Relaxed structures: ScCu5Sn2

In ScCu5Sn2, one Sc atom in 4 was replaced by Y, Nb or Hf. All runs used one cell of 32 atoms, in which the atoms and the lattice relaxed.

ScCu5Sn2 (P4/mmm), relaxed in r2SCAN:
{"group": "P4/mmm", "cell": {"a": 4.265, "c": 6.733}, "sites": [["Cu", "1d", 0.5, 0.5, 0.5], ["Cu", "4i", 0, 0.5, 0.2727], ["Sc", "1a", 0, 0, 0], ["Sn", "1b", 0, 0, 0.5], ["Sn", "1c", 0.5, 0.5, 0]]}

ScCu5Sn2 (P4/mmm), relaxed in r2SCAN+SOC:
{"group": "P4/mmm", "cell": {"a": 4.261, "c": 6.745}, "sites": [["Cu", "1d", 0.5, 0.5, 0.5], ["Cu", "4i", 0, 0.5, 0.2725], ["Sc", "1a", 0, 0, 0], ["Sn", "1b", 0, 0, 0.5], ["Sn", "1c", 0.5, 0.5, 0]]}

ScCu5Sn2 (P4/mmm), relaxed in HSE06:
{"group": "P4/mmm", "cell": {"a": 4.334, "c": 6.68}, "sites": [["Cu", "1d", 0.5, 0.5, 0.5], ["Cu", "4i", 0, 0.5, 0.272], ["Sc", "1a", 0, 0, 0], ["Sn", "1b", 0, 0, 0.5], ["Sn", "1c", 0.5, 0.5, 0]]}

Y substituting for Sc in ScCu5Sn2 (P4/mmm), 1 in 4, relaxed in r2SCAN:
{"group": "I4/mmm", "cell": {"a": 8.602, "c": 13.47}, "sites": [["Cu", "8f", 0.25, 0.25, 0.25], ["Cu", "16n", 0, 0.2488, 0.3623], ["Cu", "16n", 0, 0.2554, 0.1391], ["Sc", "2b", 0, 0, 0.5], ["Sc", "4c", 0, 0.5, 0], ["Sn", "4d", 0, 0.5, 0.25], ["Sn", "4e", 0, 0, 0.2484], ["Sn", "8h", 0.2462, 0.2462, 0.5], ["Y", "2a", 0, 0, 0]]}

Y substituting for Sc in ScCu5Sn2 (P4/mmm), 1 in 4, relaxed in PBEsol:
{"group": "I4/mmm", "cell": {"a": 8.509, "c": 13.489}, "sites": [["Cu", "8f", 0.25, 0.25, 0.25], ["Cu", "16n", 0, 0.2486, 0.3631], ["Cu", "16n", 0, 0.2556, 0.1379], ["Sc", "2b", 0, 0, 0.5], ["Sc", "4c", 0, 0.5, 0], ["Sn", "4d", 0, 0.5, 0.25], ["Sn", "4e", 0, 0, 0.2478], ["Sn", "8h", 0.2463, 0.2463, 0.5], ["Y", "2a", 0, 0, 0]]}

Y substituting for Sc in ScCu5Sn2 (P4/mmm), 1 in 4, relaxed in r2SCAN+SOC:
{"group": "I4/mmm", "cell": {"a": 8.593, "c": 13.493}, "sites": [["Cu", "8f", 0.25, 0.25, 0.25], ["Cu", "16n", 0, 0.2487, 0.3623], ["Cu", "16n", 0, 0.2555, 0.139], ["Sc", "2b", 0, 0, 0.5], ["Sc", "4c", 0, 0.5, 0], ["Sn", "4d", 0, 0.5, 0.25], ["Sn", "4e", 0, 0, 0.2482], ["Sn", "8h", 0.2462, 0.2462, 0.5], ["Y", "2a", 0, 0, 0]]}

Y substituting for Sc in ScCu5Sn2 (P4/mmm), 1 in 4, relaxed in HSE06:
{"group": "I4/mmm", "cell": {"a": 8.722, "c": 13.417}, "sites": [["Cu", "8f", 0.25, 0.25, 0.25], ["Cu", "16n", 0, 0.2491, 0.3631], ["Cu", "16n", 0, 0.2551, 0.1387], ["Sc", "2b", 0, 0, 0.5], ["Sc", "4c", 0, 0.5, 0], ["Sn", "4d", 0, 0.5, 0.25], ["Sn", "4e", 0, 0, 0.2489], ["Sn", "8h", 0.2467, 0.2467, 0.5], ["Y", "2a", 0, 0, 0]]}

Nb substituting for Sc in ScCu5Sn2 (P4/mmm), 1 in 4, relaxed in r2SCAN:
{"group": "I4/mmm", "cell": {"a": 8.451, "c": 13.594}, "sites": [["Cu", "8f", 0.25, 0.25, 0.25], ["Cu", "16n", 0, 0.2476, 0.1352], ["Cu", "16n", 0, 0.2505, 0.3641], ["Nb", "2a", 0, 0, 0], ["Sc", "2b", 0, 0, 0.5], ["Sc", "4c", 0, 0.5, 0], ["Sn", "4d", 0, 0.5, 0.25], ["Sn", "4e", 0, 0, 0.2503], ["Sn", "8h", 0.2488, 0.2488, 0]]}

Nb substituting for Sc in ScCu5Sn2 (P4/mmm), 1 in 4, relaxed in PBEsol:
{"group": "I4/mmm", "cell": {"a": 8.373, "c": 13.596}, "sites": [["Cu", "8f", 0.25, 0.25, 0.25], ["Cu", "16n", 0, 0.2479, 0.1347], ["Cu", "16n", 0, 0.2506, 0.3648], ["Nb", "2a", 0, 0, 0], ["Sc", "2b", 0, 0, 0.5], ["Sc", "4c", 0, 0.5, 0], ["Sn", "4d", 0, 0.5, 0.25], ["Sn", "4e", 0, 0, 0.2502], ["Sn", "8h", 0.2489, 0.2489, 0]]}

Nb substituting for Sc in ScCu5Sn2 (P4/mmm), 1 in 4, relaxed in r2SCAN+SOC:
{"group": "I4/mmm", "cell": {"a": 8.445, "c": 13.606}, "sites": [["Cu", "8f", 0.25, 0.25, 0.25], ["Cu", "16n", 0, 0.2476, 0.1352], ["Cu", "16n", 0, 0.2505, 0.3641], ["Nb", "2a", 0, 0, 0], ["Sc", "2b", 0, 0, 0.5], ["Sc", "4c", 0, 0.5, 0], ["Sn", "4d", 0, 0.5, 0.25], ["Sn", "4e", 0, 0, 0.2503], ["Sn", "8h", 0.2488, 0.2488, 0]]}

Nb substituting for Sc in ScCu5Sn2 (P4/mmm), 1 in 4, relaxed in HSE06:
{"group": "I4/mmm", "cell": {"a": 8.523, "c": 13.662}, "sites": [["Cu", "8f", 0.25, 0.25, 0.25], ["Cu", "16n", 0, 0.2474, 0.1346], ["Cu", "16n", 0, 0.2501, 0.3645], ["Nb", "2a", 0, 0, 0], ["Sc", "2b", 0, 0, 0.5], ["Sc", "4c", 0, 0.5, 0], ["Sn", "4d", 0, 0.5, 0.25], ["Sn", "4e", 0, 0, 0.2498], ["Sn", "8h", 0.2483, 0.2483, 0]]}

Hf substituting for Sc in ScCu5Sn2 (P4/mmm), 1 in 4, relaxed in r2SCAN:
{"group": "I4/mmm", "cell": {"a": 8.516, "c": 13.498}, "sites": [["Cu", "8f", 0.25, 0.25, 0.25], ["Cu", "16n", 0, 0.2492, 0.1359], ["Cu", "16n", 0, 0.2499, 0.3632], ["Hf", "2a", 0, 0, 0], ["Sc", "2b", 0, 0, 0.5], ["Sc", "4c", 0, 0.5, 0], ["Sn", "4d", 0, 0.5, 0.25], ["Sn", "4e", 0, 0, 0.2497], ["Sn", "8h", 0.2493, 0.2493, 0.5]]}

Hf substituting for Sc in ScCu5Sn2 (P4/mmm), 1 in 4, relaxed in PBEsol:
{"group": "I4/mmm", "cell": {"a": 8.412, "c": 13.587}, "sites": [["Cu", "8f", 0.25, 0.25, 0.25], ["Cu", "16n", 0, 0.2494, 0.1351], ["Cu", "16n", 0, 0.25, 0.3642], ["Hf", "2a", 0, 0, 0], ["Sc", "2b", 0, 0, 0.5], ["Sc", "4c", 0, 0.5, 0], ["Sn", "4d", 0, 0.5, 0.25], ["Sn", "4e", 0, 0, 0.2497], ["Sn", "8h", 0.2491, 0.2491, 0.5]]}

Hf substituting for Sc in ScCu5Sn2 (P4/mmm), 1 in 4, relaxed in r2SCAN+SOC:
{"group": "I4/mmm", "cell": {"a": 8.508, "c": 13.514}, "sites": [["Cu", "8f", 0.25, 0.25, 0.25], ["Cu", "16n", 0, 0.2491, 0.1358], ["Cu", "16n", 0, 0.2499, 0.3633], ["Hf", "2a", 0, 0, 0], ["Sc", "2b", 0, 0, 0.5], ["Sc", "4c", 0, 0.5, 0], ["Sn", "4d", 0, 0.5, 0.25], ["Sn", "4e", 0, 0, 0.2497], ["Sn", "8h", 0.2494, 0.2494, 0.5]]}

Hf substituting for Sc in ScCu5Sn2 (P4/mmm), 1 in 4, relaxed in HSE06:
{"group": "I4/mmm", "cell": {"a": 8.616, "c": 13.504}, "sites": [["Cu", "8f", 0.25, 0.25, 0.25], ["Cu", "16n", 0, 0.2494, 0.3636], ["Cu", "16n", 0, 0.2499, 0.1356], ["Hf", "2a", 0, 0, 0], ["Sc", "2b", 0, 0, 0.5], ["Sc", "4c", 0, 0.5, 0], ["Sn", "4d", 0, 0.5, 0.25], ["Sn", "4e", 0, 0, 0.2488], ["Sn", "8h", 0.2498, 0.2498, 0.5]]}
